Tetragonal InGa2BSb4 from first principles

This crystal was modelled from InGa2BN4 (P-4m2; itself made from BN by substitution) by replacing N by Sb.

How was it computed?
The geometry is from r2SCAN (VASP, 520 eV cutoff) under symmetry constraints. Single-point runs followed with the hybrid HSE06 (VASP). Values from PBEsol (VASP) and the machine-learned potential MACE-MPA-0 follow a separate relaxation.

Computing times, on virtual CPUs of a shared Intel Xeon server
Method | k-points | One run
r2SCAN (VASP) | 6×6×2 | 4.1 min on 1 CPU
PBEsol (VASP) | 6×6×2 | 86 s on 1 CPU
LAK (VASP) | 6×6×2 | 4.1 min on 1 CPU
MS1 (VASP) | 6×6×2 | 3.6 min on 1 CPU
N12-SX (VASP) | 4×4×1 | 3 min on 4 CPUs
HSE06 (VASP) | 4×4×1 | 2.1 min on 4 CPUs
MACE-MPA-0 | n/a | under 1 s on 1 CPU
One run is the wall time to compute the 8-atom cell from scratch, at fixed geometry with those k-points, plus any analysis of its bands, orbitals and charges, which differs between methods.

Spin-orbit coupling is left out of the properties listed below, though the crystal holds Sb.

Where are the atoms?
The crystal is tetragonal (P-4m2). Its primitive cell in POSCAR format:
InGa2BSb4
1.0
4.2313 0 0
0 4.2313 0
0 0 12.264
B Sb Ga In
1 4 2 1
Direct
0 0 0
0.5 0 0.9006
0 0.5 0.6464
0.5 0 0.3536
0 0.5 0.0994
0.5 0.5 0.7727
0.5 0.5 0.2273
0 0 0.5

In has 4 Sb at 2.77 Å; Ga has 4 Sb at 2.62 to 2.63 Å; B has 4 Sb at 2.44 Å.

What does the calculation predict?
Property | r2SCAN | HSE06 | PBEsol | MACE-MPA-0
Band gap (eV) | 0.00 | 0.29 | 0.00 | n/a
Formation energy (eV/atom) | 0.050 | n/a | 0.152 | 0.085
Volume per atom (Å³) | 27.45 | n/a | 27.03 | 27.90
Bulk modulus (GPa) | n/a | n/a | n/a | 52
Highest TO phonon at Γ (cm⁻¹) | n/a | n/a | 454 | 390

It has no band gap in r2SCAN.

What is known of its stability?
At 0 K, PBEsol finds no imaginary vibration at the zone centre. In r2SCAN it is unstable against its elements.